Crystal record: RhPtZnGa (Pmmm)

This crystal was built from RhPtZnIn (Pmmm) by replacing In by Ga.

Method
Our DFT code relaxed the cell in r2SCAN, with our DFT code's soft PAW datasets, plane waves to 500 eV, Gaussian smearing of 0.1 eV. A copy was also relaxed with the hybrid HSE06 (our DFT code).

Computing times, on virtual CPUs of a shared AMD EPYC server
Method | k-points | One run
r2SCAN (our DFT code) | 11×9×9 | 45 s on 1 CPU
MS0 (VASP) | 11×9×9 | not given
r2SCAN+D3(BJ)-ATM (our DFT code) | 11×9×9 | 35 s on 1 CPU
HSE06 (our DFT code) | 9×7×7 | 49 s on 2 CPUs
One run is the wall time to compute the 4-atom cell from scratch, at fixed geometry with those k-points, plus any analysis of its bands, orbitals and charges, which differs between methods.

The plasma energy is the unscreened one, from the bands' slopes on the Fermi surface, which was sampled on a fine grid of its own, and not on the k-mesh. It is not the plasmon's energy, which is shifted by transitions between bands. Among metals that have been measured, Drude fits to optical data mostly come within 10% of such values for simple and noble metals. They are up to about 40% lower for transition metals and their compounds, and lower still for strongly correlated ones. The mean over directions is a root mean square. Spin-orbit coupling can matter with Pt: in tests on metals with 5d elements, it lowered the plasma energy by 5% typically and 17% at most. The resistivity is only the part that phonons cause in a perfect, ordered crystal, by the Boltzmann equation with harmonic phonons and no thermal expansion. In tests, half of 74 compounds measured 1.1 to 2 times r2SCAN's value, or 1.2 to 2.1 times PBEsol's, in part from their defects. A quarter measured more, carbides often several times as much, and a few about a third less than was computed. Spin-orbit coupling is left out, and can matter with Pt: in tests with Ta, W, Re, Ir and Pt, leaving it out put the resistivity 4 to 36% low. The mean over directions is the inverse of the mean conductivity, and is near a polycrystal's value. HSE06 tends to make a metal's bands too wide and its moments too large, so a GGA is often nearer to measurement.

Structure
The crystal is orthorhombic (Pmmm). Its primitive cell in extended XYZ format, in Å:
4
Lattice="3.3069 0 0 0 4.0706 0 0 0 4.1263" pbc="T T T"
Zn 1.653 0 2.063
Rh 0 0 0
Ga 1.653 2.035 0
Pt 0 2.035 2.063

Properties
Property | Method and value
Formation energy (eV/atom) | r2SCAN gives −0.653, HSE06 gives −0.799
Volume per atom (Å³) | r2SCAN gives 13.89, HSE06 gives 13.92
Resistivity from phonons at 300 K (mean over directions), in μΩ cm | r2SCAN gives 8.48
Drude plasma energy (mean over directions), in eV | r2SCAN gives 5.02

It has no band gap in r2SCAN. It has none in HSE06 either. BLYP in the program VASP disagrees on the volume per atom, giving 15.25 Å³.

Stability
At 0 K, r2SCAN finds no imaginary vibration in a supercell of 144 atoms.